Ti10FeCo (I4/mmm)

Ti10FeCo was modelled from Nb5Fe (P4/mmm) by replacing 50% of the Fe by Co in an ordered pattern, then replacing Nb by Ti.

Method
Structure relaxed by r2SCAN in the program VASP. Relaxed separately: PBEsol (Quantum ESPRESSO) and the machine-learned potential SevenNet-0.

Computing times, on virtual CPUs of a shared Intel Xeon server
Method | k-points | One run
r2SCAN (VASP) | 7×7×7 | not given
PBEsol (Quantum ESPRESSO) | 7×7×7 | 5.6 min on 8 CPUs
SevenNet-0 | n/a | under 1 s on 1 CPU
One run is the wall time to compute the 12-atom cell from scratch, at fixed geometry with those k-points, plus any analysis of its bands, orbitals and charges, which differs between methods.

The cell's proportions changed by 22% as it relaxed. The properties listed below are for a state with no moment on Co or Fe. The density of states is a broadened average over interpolated bands, and can be 20% or more from the value at the Fermi level itself.

Structure
The crystal is tetragonal (I4/mmm). Its primitive cell in POSCAR format:
Ti10FeCo
1.0
-2.9531 2.9531 0
-2.9531 -2.9531 0
2.9531 0 10.8494
Co Fe Ti
1 1 10
Direct
0.25 0.75 0.5
0.75 0.25 0.5
0 0 0
0.5 0.5 0
0.1816 0.1816 0.3632
0.6816 0.6816 0.3632
0.3184 0.3184 0.6368
0.8184 0.8184 0.6368
0.0932 0.5932 0.1864
0.5939 0.0939 0.1878
0.4068 0.9068 0.8136
0.9061 0.4061 0.8122

Properties
Method | Formation energy (eV/atom) | Volume per atom (Å³) | Bulk modulus (GPa) | Density of states within 0.4 eV of E_F (states/eV per atom)
r2SCAN | −0.050 | 15.77 | n/a | 1.21
PBEsol | −0.113 | 15.20 | n/a | 1.30
SevenNet-0 | −0.151 | 15.88 | 129 | n/a

It has no band gap in r2SCAN, and the states at the Fermi level are mainly Ti d.

Stability
At 0 K, SevenNet-0 finds it unstable, with imaginary vibration at the zone centre (down to 33i cm⁻¹).